Relaxed structures: PbSiCTe

One point defect at a time was put into a sheet of PbSiCTe: Pb vacancy; Te-on-Pb antisite. The perfect cell has 36 atoms. Its lattice was held, and the atoms relaxed.

A sheet of PbSiCTe, relaxed in PBEsol:
36
Lattice="11.4217 0 0 -5.7108 9.8915 0 0 0 17.242" pbc="T T F"
Pb 0 0 6.53
Pb 3.807 0 6.53
Pb 7.614 0 6.53
Pb -1.904 3.297 6.53
Pb 1.904 3.297 6.53
Pb 5.711 3.297 6.53
Pb -3.807 6.594 6.53
Pb 0 6.594 6.53
Pb 3.807 6.594 6.53
C 1.904 1.099 7.537
C 5.711 1.099 7.537
C 9.518 1.099 7.537
C 0 4.396 7.537
C 3.807 4.396 7.537
C 7.614 4.396 7.537
C -1.904 7.693 7.537
C 1.904 7.693 7.537
C 5.711 7.693 7.537
Si 1.904 1.099 9.277
Si 5.711 1.099 9.277
Si 9.518 1.099 9.277
Si 0 4.396 9.277
Si 3.807 4.396 9.277
Si 7.614 4.396 9.277
Si -1.904 7.693 9.277
Si 1.904 7.693 9.277
Si 5.711 7.693 9.277
Te 0 2.198 10.715
Te 3.807 2.198 10.715
Te 7.614 2.198 10.715
Te -1.904 5.495 10.715
Te 1.904 5.495 10.715
Te 5.711 5.495 10.715
Te -3.807 8.792 10.715
Te 0 8.792 10.715
Te 3.807 8.792 10.715

A neutral Pb vacancy in a sheet of PbSiCTe, 36-atom cell, spin-polarized, relaxed in PBEsol:
35
Lattice="11.4217 0 0 -5.7108 9.8915 0 0 0 17.242" pbc="T T F"
Pb -1.887 3.303 6.507
Pb 1.887 3.303 6.507
Pb 5.711 3.297 6.493
Pb -3.794 6.605 6.507
Pb 0 6.594 6.534
Pb 3.794 6.605 6.507
Pb -1.906 9.874 6.507
Pb 1.906 9.874 6.507
C 5.711 1.109 7.504
C 0 4.4 7.544
C 3.816 4.391 7.504
C 7.606 4.391 7.504
C -1.901 7.692 7.544
C 1.901 7.692 7.544
C 2.184 1.261 7.596
C 9.238 1.261 7.596
C 5.711 7.37 7.596
Si 1.919 1.108 9.299
Si 5.711 1.107 9.254
Si 9.502 1.108 9.299
Si 0 4.403 9.282
Si 3.814 4.392 9.254
Si 7.608 4.392 9.254
Si -1.897 7.69 9.282
Si 1.897 7.69 9.282
Si 5.711 7.675 9.299
Te 0 2.192 10.719
Te 3.855 2.225 10.74
Te 7.567 2.225 10.74
Te 5.711 5.44 10.74
Te -1.914 5.489 10.716
Te 1.914 5.489 10.716
Te -3.813 8.796 10.719
Te 0 8.805 10.716
Te 3.813 8.796 10.719

A neutral Te-on-Pb antisite in a sheet of PbSiCTe, 36-atom cell, relaxed in PBEsol:
36
Lattice="11.4217 0 0 -5.7108 9.8915 0 0 0 17.242" pbc="T T F"
Pb 5.711 3.297 6.409
Pb -1.849 3.265 6.486
Pb 1.849 3.265 6.486
Pb 0 6.594 6.541
Pb -3.807 6.658 6.486
Pb 3.807 6.658 6.486
Pb -1.959 9.86 6.486
Pb 1.959 9.86 6.486
Te 0 0 6.843
C 5.711 1.074 7.417
C 3.786 4.409 7.417
C 7.636 4.409 7.417
C 0 4.383 7.532
C -1.915 7.7 7.532
C 1.915 7.7 7.532
C 1.736 1.002 7.638
C 9.686 1.002 7.638
C 5.711 7.887 7.638
Si 5.711 1.076 9.167
Si 3.787 4.408 9.167
Si 7.634 4.408 9.167
Si 0 4.395 9.282
Si -1.905 7.694 9.282
Si 1.905 7.694 9.282
Si 1.857 1.072 9.415
Si 9.565 1.072 9.415
Si 5.711 7.747 9.415
Te 3.878 2.239 10.628
Te 7.543 2.239 10.628
Te 5.711 5.413 10.628
Te -1.921 5.485 10.691
Te 1.921 5.485 10.691
Te 0 8.812 10.691
Te 0 2.226 10.835
Te -3.783 8.779 10.835
Te 3.783 8.779 10.835
